Relaxed structures: In3GaP2As2

In In3GaP2As2, one In atom in 12 (site 3 of 3) was replaced by Zn, Cd or Pb. All runs used one cell of 32 atoms, in which the atoms and the lattice relaxed.

In3GaP2As2 (P-4m2), relaxed in r2SCAN (our DFT code):
{"group": "P-4m2", "cell": {"a": 4.16, "c": 23.688}, "sites": [["As", "1b", 0.5, 0.5, 0], ["As", "1c", 0.5, 0.5, 0.5], ["As", "2f", 0.5, 0.5, 0.2408], ["Ga", "2g", 0, 0.5, 0.9424], ["In", "2g", 0, 0.5, 0.1741], ["In", "2g", 0, 0.5, 0.4332], ["In", "2g", 0, 0.5, 0.6924], ["P", "2e", 0, 0, 0.1109], ["P", "2e", 0, 0, 0.3704]]}

In3GaP2As2 (P-4m2), relaxed in SOGGA (VASP):
{"group": "P-4m2", "cell": {"a": 4.131, "c": 23.504}, "sites": [["As", "1b", 0.5, 0.5, 0], ["As", "1c", 0.5, 0.5, 0.5], ["As", "2f", 0.5, 0.5, 0.2407], ["Ga", "2g", 0, 0.5, 0.9423], ["In", "2g", 0, 0.5, 0.1738], ["In", "2g", 0, 0.5, 0.433], ["In", "2g", 0, 0.5, 0.6923], ["P", "2e", 0, 0, 0.1108], ["P", "2e", 0, 0, 0.3704]]}

In3GaP2As2 (P-4m2), relaxed in r2SCAN+rVV10 (our DFT code):
{"group": "P-4m2", "cell": {"a": 4.144, "c": 23.602}, "sites": [["As", "1b", 0.5, 0.5, 0], ["As", "1c", 0.5, 0.5, 0.5], ["As", "2f", 0.5, 0.5, 0.2408], ["Ga", "2g", 0, 0.5, 0.9425], ["In", "2g", 0, 0.5, 0.174], ["In", "2g", 0, 0.5, 0.4332], ["In", "2g", 0, 0.5, 0.6924], ["P", "2e", 0, 0, 0.1108], ["P", "2e", 0, 0, 0.3704]]}

In3GaP2As2 (P-4m2), relaxed in HSE06 (our DFT code):
{"group": "P-4m2", "cell": {"a": 4.162, "c": 23.682}, "sites": [["As", "1b", 0.5, 0.5, 0], ["As", "1c", 0.5, 0.5, 0.5], ["As", "2f", 0.5, 0.5, 0.2412], ["Ga", "2g", 0, 0.5, 0.9421], ["In", "2g", 0, 0.5, 0.1746], ["In", "2g", 0, 0.5, 0.4333], ["In", "2g", 0, 0.5, 0.692], ["P", "2e", 0, 0, 0.1115], ["P", "2e", 0, 0, 0.3706]]}

Zn substituting for In (site 3 of 3) in In3GaP2As2 (P-4m2), 1 in 12, relaxed in r2SCAN (our DFT code):
32
Lattice="-4.1272 4.1213 0 -4.1272 -4.1213 0 4.1272 0 23.7038" pbc="T T T"
As -2.066 -2.061 0.037
As -2.061 2.061 0.037
Ga -4.127 -2.061 1.427
Ga -4.127 2.061 1.413
P -4.127 0.01 2.687
P 0 -0.01 2.687
In -6.191 0 4.218
In -2.064 0 4.218
As -2.189 -2.061 5.819
As -1.938 2.061 5.819
In -4.127 2.061 7.273
Zn -4.127 -2.061 7.353
P -4.127 -0.086 8.675
P 0 0.086 8.675
In -6.191 0 10.155
In -2.064 0 10.155
As -2.054 -2.061 11.785
As -2.073 2.061 11.785
In 0 -2.061 13.385
In 0 2.061 13.365
P -4.127 -0.005 14.887
P 0 0.005 14.887
In -2.064 0 16.383
In 2.064 0 16.383
As -2.062 -2.061 17.986
As -2.065 2.061 17.986
In 0 -2.061 19.582
In 0 2.061 19.578
P -4.127 -0.001 21.091
P 0 0.001 21.091
Ga -2.064 0 22.367
Ga 2.064 0 22.367

Zn substituting for In (site 3 of 3) in In3GaP2As2 (P-4m2), 1 in 12, relaxed in PBEsol (our DFT code):
32
Lattice="-4.1118 4.1054 0 -4.1118 -4.1054 0 4.1118 0 23.6035" pbc="T T T"
As -2.06 -2.053 0.04
As -2.052 2.053 0.04
Ga -4.112 -2.053 1.431
Ga -4.112 2.053 1.413
P -4.112 0.011 2.685
P 0 -0.011 2.685
In -6.168 0 4.205
In -2.056 0 4.205
As -2.191 -2.053 5.804
As -1.92 2.053 5.804
In -4.112 2.053 7.238
Zn -4.112 -2.053 7.331
P -4.112 -0.088 8.631
P 0 0.088 8.631
In -6.168 0 10.106
In -2.056 0 10.106
As -2.046 -2.053 11.729
As -2.066 2.053 11.729
In 0 -2.053 13.328
In 0 2.053 13.305
P -4.112 -0.006 14.821
P 0 0.006 14.821
In -2.056 0 16.309
In 2.056 0 16.309
As -2.054 -2.053 17.907
As -2.058 2.053 17.907
In 0 -2.053 19.5
In 0 2.053 19.495
P -4.112 -0.002 20.999
P 0 0.002 20.999
Ga -2.056 0 22.27
Ga 2.056 0 22.27

Zn substituting for In (site 3 of 3) in In3GaP2As2 (P-4m2), 1 in 12, relaxed in SOGGA (VASP):
32
Lattice="-4.0966 4.09 0 -4.0966 -4.09 0 4.0966 0 23.5317" pbc="T T T"
As -2.052 -2.045 0.04
As -2.044 2.045 0.04
Ga -4.097 -2.045 1.428
Ga -4.097 2.045 1.407
P -4.097 0.011 2.672
P 0 -0.011 2.672
In -6.145 0 4.187
In -2.048 0 4.187
As -2.185 -2.045 5.784
As -1.911 2.045 5.784
In -4.097 2.045 7.213
Zn -4.097 -2.045 7.307
P -4.097 -0.087 8.602
P 0 0.087 8.602
In -6.145 0 10.072
In -2.048 0 10.072
As -2.038 -2.045 11.693
As -2.059 2.045 11.693
In 0 -2.045 13.29
In 0 2.045 13.266
P -4.097 -0.006 14.777
P 0 0.006 14.777
In -2.048 0 16.26
In 2.048 0 16.26
As -2.046 -2.045 17.857
As -2.051 2.045 17.857
In 0 -2.045 19.448
In 0 2.045 19.441
P -4.097 -0.002 20.941
P 0 0.002 20.941
Ga -2.048 0 22.203
Ga 2.048 0 22.203

Zn substituting for In (site 3 of 3) in In3GaP2As2 (P-4m2), 1 in 12, relaxed in r2SCAN+rVV10 (our DFT code):
32
Lattice="-4.1104 4.1048 0 -4.1104 -4.1048 0 4.1104 0 23.6205" pbc="T T T"
As -2.058 -2.052 0.038
As -2.052 2.052 0.038
Ga -4.11 -2.052 1.424
Ga -4.11 2.052 1.407
P -4.11 0.01 2.677
P 0 -0.01 2.677
In -6.166 0 4.203
In -2.055 0 4.203
As -2.183 -2.052 5.799
As -1.927 2.052 5.799
In -4.11 2.052 7.245
Zn -4.11 -2.052 7.326
P -4.11 -0.087 8.641
P 0 0.087 8.641
In -6.166 0 10.118
In -2.055 0 10.118
As -2.045 -2.052 11.741
As -2.065 2.052 11.741
In 0 -2.052 13.338
In 0 2.052 13.316
P -4.11 -0.006 14.835
P 0 0.006 14.835
In -2.055 0 16.327
In 2.055 0 16.327
As -2.053 -2.052 17.924
As -2.057 2.052 17.924
In 0 -2.052 19.516
In 0 2.052 19.511
P -4.11 -0.002 21.019
P 0 0.002 21.019
Ga -2.055 0 22.29
Ga 2.055 0 22.29

Zn substituting for In (site 3 of 3) in In3GaP2As2 (P-4m2), 1 in 12, relaxed in HSE06 (our DFT code):
32
Lattice="-4.1298 4.126 0 -4.1298 -4.126 0 4.1298 0 23.7151" pbc="T T T"
As -2.067 -2.063 0.029
As -2.063 2.063 0.029
Ga -4.13 -2.063 1.424
Ga -4.13 2.063 1.412
P -4.13 0.008 2.691
P 0 -0.008 2.691
In -6.195 0 4.216
In -2.065 0 4.216
As -2.179 -2.063 5.816
As -1.95 2.063 5.816
In -4.13 2.063 7.289
Zn -4.13 -2.063 7.366
P -4.13 -0.073 8.699
P 0 0.073 8.699
In -6.195 0 10.175
In -2.065 0 10.175
As -2.058 -2.063 11.802
As -2.071 2.063 11.802
In 0 -2.063 13.397
In 0 2.063 13.383
P -4.13 -0.003 14.897
P 0 0.003 14.897
In -2.065 0 16.388
In 2.065 0 16.388
As -2.064 -2.063 17.987
As -2.066 2.063 17.987
In 0 -2.063 19.58
In 0 2.063 19.577
P -4.13 -0.001 21.083
P 0 0.001 21.083
Ga -2.065 0 22.365
Ga 2.065 0 22.365

Cd substituting for In (site 3 of 3) in In3GaP2As2 (P-4m2), 1 in 12, relaxed in r2SCAN (our DFT code):
32
Lattice="-4.1322 4.1433 0 -4.1322 -4.1433 0 4.1322 0 23.8986" pbc="T T T"
Ga -4.132 -2.072 1.359
Ga -4.132 2.072 1.368
P -4.132 -0.005 2.625
P 0 0.005 2.625
In -6.198 0 4.151
In -2.066 0 4.151
As -2.084 -2.072 5.738
As -2.048 2.072 5.738
Cd -4.132 -2.072 7.408
In -4.132 2.072 7.363
P -4.132 0.012 8.872
P 0 -0.012 8.872
In -6.198 0 10.347
In -2.066 0 10.347
As -2.078 -2.072 11.967
As -2.055 2.072 11.967
In 0 -2.072 13.544
In 0 2.072 13.569
P -4.132 0.006 15.058
P 0 -0.006 15.058
In -2.066 0 16.553
In 2.066 0 16.553
As -2.068 -2.072 18.145
As -2.064 2.072 18.145
In 0 -2.072 19.736
In 0 2.072 19.74
P -4.132 0.001 21.24
P 0 -0.001 21.24
Ga -2.066 0 22.515
Ga 2.066 0 22.515
As -2.068 -2.072 23.882
As -2.064 2.072 23.882

Cd substituting for In (site 3 of 3) in In3GaP2As2 (P-4m2), 1 in 12, relaxed in PBEsol (our DFT code):
32
Lattice="-4.1155 4.1271 0 -4.1155 -4.1271 0 4.1155 0 23.7952" pbc="T T T"
Ga -4.115 -2.064 1.362
Ga -4.115 2.064 1.37
P -4.115 -0.004 2.623
P 0 0.004 2.623
In -6.173 0 4.139
In -2.058 0 4.139
As -2.089 -2.064 5.725
As -2.026 2.064 5.725
In -4.115 2.064 7.329
Cd -4.115 -2.064 7.385
P -4.115 0.006 8.824
P 0 -0.006 8.824
In -6.173 0 10.295
In -2.058 0 10.295
As -2.07 -2.064 11.909
As -2.046 2.064 11.909
In 0 -2.064 13.483
In 0 2.064 13.509
P -4.115 0.007 14.988
P 0 -0.007 14.988
In -2.058 0 16.476
In 2.058 0 16.476
As -2.06 -2.064 18.064
As -2.056 2.064 18.064
In 0 -2.064 19.651
In 0 2.064 19.656
P -4.115 0.002 21.146
P 0 -0.002 21.146
Ga -2.058 0 22.416
Ga 2.058 0 22.416
As -2.056 2.064 23.782
As 2.056 2.064 23.782

Cd substituting for In (site 3 of 3) in In3GaP2As2 (P-4m2), 1 in 12, relaxed in SOGGA (VASP):
32
Lattice="-4.0995 4.1114 0 -4.0995 -4.1114 0 4.0995 0 23.7228" pbc="T T T"
Ga -4.099 -2.056 1.358
Ga -4.099 2.056 1.366
P -4.1 -0.004 2.609
P 0 0.004 2.609
In -6.149 0 4.12
In -2.05 0 4.12
As -2.08 -2.056 5.703
As -2.019 2.056 5.703
In -4.099 2.056 7.304
Cd -4.099 -2.056 7.36
P -4.099 0.008 8.796
P 0 -0.008 8.796
In -6.149 0 10.261
In -2.05 0 10.261
As -2.063 -2.056 11.872
As -2.037 2.056 11.872
In 0 -2.056 13.442
In 0 2.056 13.471
P -4.1 0.007 14.944
P 0 -0.007 14.944
In -2.05 0 16.427
In 2.05 0 16.427
As -2.052 -2.056 18.012
As -2.047 2.056 18.012
In 0 -2.056 19.597
In 0 2.056 19.602
P -4.099 0.002 21.088
P 0 -0.002 21.088
Ga -2.05 0 22.349
Ga 2.05 0 22.349
As -2.048 2.056 23.71
As 2.048 2.056 23.71

Cd substituting for In (site 3 of 3) in In3GaP2As2 (P-4m2), 1 in 12, relaxed in r2SCAN+rVV10 (our DFT code):
32
Lattice="-4.1146 4.126 0 -4.1146 -4.126 0 4.1146 0 23.818" pbc="T T T"
Ga -4.115 -2.063 1.355
Ga -4.115 2.063 1.363
P -4.115 -0.005 2.615
P 0 0.005 2.615
In -6.172 0 4.137
In -2.057 0 4.137
As -2.079 -2.063 5.719
As -2.036 2.063 5.719
In -4.115 2.063 7.334
Cd -4.115 -2.063 7.383
P -4.115 0.012 8.839
P 0 -0.012 8.839
In -6.172 0 10.311
In -2.057 0 10.311
As -2.07 -2.063 11.925
As -2.045 2.063 11.925
In 0 -2.063 13.496
In 0 2.063 13.524
P -4.115 0.007 15.007
P 0 -0.007 15.007
In -2.057 0 16.499
In 2.057 0 16.499
As -2.059 -2.063 18.086
As -2.055 2.063 18.086
In 0 -2.063 19.671
In 0 2.063 19.676
P -4.115 0.002 21.172
P 0 -0.002 21.172
Ga -2.057 0 22.44
Ga 2.057 0 22.44
As -2.055 2.063 23.802
As 2.055 2.063 23.802

Cd substituting for In (site 3 of 3) in In3GaP2As2 (P-4m2), 1 in 12, relaxed in HSE06 (our DFT code):
32
Lattice="-4.1355 4.1449 0 -4.1355 -4.1449 0 4.1355 0 23.8955" pbc="T T T"
Ga -4.135 -2.072 1.362
Ga -4.135 2.072 1.371
P -4.135 -0.006 2.636
P 0 0.006 2.636
In -6.203 0 4.154
In -2.068 0 4.154
As -2.083 -2.072 5.742
As -2.053 2.072 5.742
Cd -4.135 -2.072 7.413
In -4.135 2.072 7.372
P -4.135 0.015 8.882
P 0 -0.015 8.882
In -6.203 0 10.351
In -2.068 0 10.351
As -2.079 -2.072 11.972
As -2.057 2.072 11.972
In 0 -2.072 13.546
In 0 2.072 13.57
P -4.135 0.006 15.055
P 0 -0.006 15.055
In -2.068 0 16.545
In 2.068 0 16.545
As -2.069 -2.072 18.134
As -2.066 2.072 18.134
In 0 -2.072 19.722
In 0 2.072 19.726
P -4.135 0.001 21.221
P 0 -0.001 21.221
Ga -2.068 0 22.502
Ga 2.068 0 22.502
As -2.07 -2.072 23.876
As -2.066 2.072 23.876

Pb substituting for In (site 3 of 3) in In3GaP2As2 (P-4m2), 1 in 12, spin-polarized, relaxed in r2SCAN (our DFT code):
32
Lattice="-4.1728 4.18 0 -4.1728 -4.18 0 4.1728 0 23.8644" pbc="T T T"
Ga -4.173 -2.09 1.297
Ga -4.173 2.09 1.325
P -4.173 -0.018 2.572
P 0 0.018 2.572
In -6.259 0 4.065
In -2.086 0 4.065
As -1.986 -2.09 5.647
As -2.187 2.09 5.647
Pb -4.173 -2.09 7.333
In -4.173 2.09 7.363
P 0 -0.092 8.947
P -4.173 0.092 8.947
In -6.259 0 10.43
In -2.086 0 10.43
As -2.11 -2.09 12.007
As -2.063 2.09 12.007
In 0 -2.09 13.565
In 0 2.09 13.616
P -4.173 0.013 15.069
P 0 -0.013 15.069
In -2.086 0 16.555
In 2.086 0 16.555
As -2.092 -2.09 18.129
As -2.081 2.09 18.129
In 0 -2.09 19.7
In 0 2.09 19.714
P -4.173 0.005 21.197
P 0 -0.005 21.197
Ga -2.086 0 22.456
Ga 2.086 0 22.456
As -2.093 -2.09 23.816
As -2.08 2.09 23.816

Pb substituting for In (site 3 of 3) in In3GaP2As2 (P-4m2), 1 in 12, spin-polarized, relaxed in PBEsol (our DFT code):
32
Lattice="-4.1585 4.1661 0 -4.1585 -4.1661 0 4.1585 0 23.7536" pbc="T T T"
Ga -4.159 -2.083 1.294
Ga -4.159 2.083 1.326
P -4.159 -0.018 2.564
P 0 0.018 2.564
In -6.238 0 4.046
In -2.079 0 4.046
As -1.979 -2.083 5.627
As -2.179 2.083 5.627
Pb -4.159 -2.083 7.296
In -4.159 2.083 7.337
P 0 -0.081 8.9
P -4.159 0.081 8.9
In -6.238 0 10.378
In -2.079 0 10.378
As -2.102 -2.083 11.949
As -2.057 2.083 11.949
In 0 -2.083 13.502
In 0 2.083 13.553
P -4.159 0.013 14.997
P 0 -0.013 14.997
In -2.079 0 16.474
In 2.079 0 16.474
As -2.086 -2.083 18.043
As -2.073 2.083 18.043
In 0 -2.083 19.608
In 0 2.083 19.625
P -4.159 0.006 21.098
P 0 -0.006 21.098
Ga -2.079 0 22.35
Ga 2.079 0 22.35
As -2.071 2.083 23.708
As 2.071 2.083 23.708

Pb substituting for In (site 3 of 3) in In3GaP2As2 (P-4m2), 1 in 12, spin-polarized, relaxed in SOGGA (VASP):
32
Lattice="-4.1428 4.1507 0 -4.1428 -4.1507 0 4.1428 0 23.6698" pbc="T T T"
Ga -4.143 -2.075 1.286
Ga -4.143 2.075 1.324
P -4.143 -0.019 2.55
P 0 0.019 2.55
In -6.214 0 4.026
In -2.071 0 4.026
As -1.97 -2.075 5.604
As -2.173 2.075 5.604
Pb -4.143 -2.075 7.267
In -4.143 2.075 7.313
P 0 -0.08 8.866
P -4.143 0.08 8.866
In -6.214 0 10.338
In -2.071 0 10.338
As -2.096 -2.075 11.906
As -2.047 2.075 11.906
In 0 -2.075 13.453
In 0 2.075 13.512
P -4.143 0.016 14.945
P 0 -0.016 14.945
In -2.071 0 16.417
In 2.071 0 16.417
As -2.079 -2.075 17.983
As -2.064 2.075 17.983
In 0 -2.075 19.544
In 0 2.075 19.564
P -4.143 0.007 21.03
P 0 -0.007 21.03
Ga -2.071 0 22.272
Ga 2.071 0 22.272
As -2.062 2.075 23.624
As 2.062 2.075 23.624

Pb substituting for In (site 3 of 3) in In3GaP2As2 (P-4m2), 1 in 12, spin-polarized, relaxed in r2SCAN+rVV10 (our DFT code):
32
Lattice="-4.1556 4.1628 0 -4.1556 -4.1628 0 4.1556 0 23.7767" pbc="T T T"
Ga -4.156 -2.081 1.289
Ga -4.156 2.081 1.321
P -4.156 -0.019 2.56
P 0 0.019 2.56
In -6.233 0 4.048
In -2.078 0 4.048
As -1.978 -2.081 5.625
As -2.178 2.081 5.625
Pb -4.156 -2.081 7.305
In -4.156 2.081 7.334
P 0 -0.092 8.913
P -4.156 0.092 8.913
In -6.233 0 10.391
In -2.078 0 10.391
As -2.103 -2.081 11.963
As -2.052 2.081 11.963
In 0 -2.081 13.512
In 0 2.081 13.57
P -4.156 0.015 15.015
P 0 -0.015 15.015
In -2.078 0 16.495
In 2.078 0 16.495
As -2.084 -2.081 18.064
As -2.071 2.081 18.064
In 0 -2.081 19.628
In 0 2.081 19.645
P -4.156 0.006 21.123
P 0 -0.006 21.123
Ga -2.078 0 22.375
Ga 2.078 0 22.375
As -2.07 2.081 23.729
As 2.07 2.081 23.729
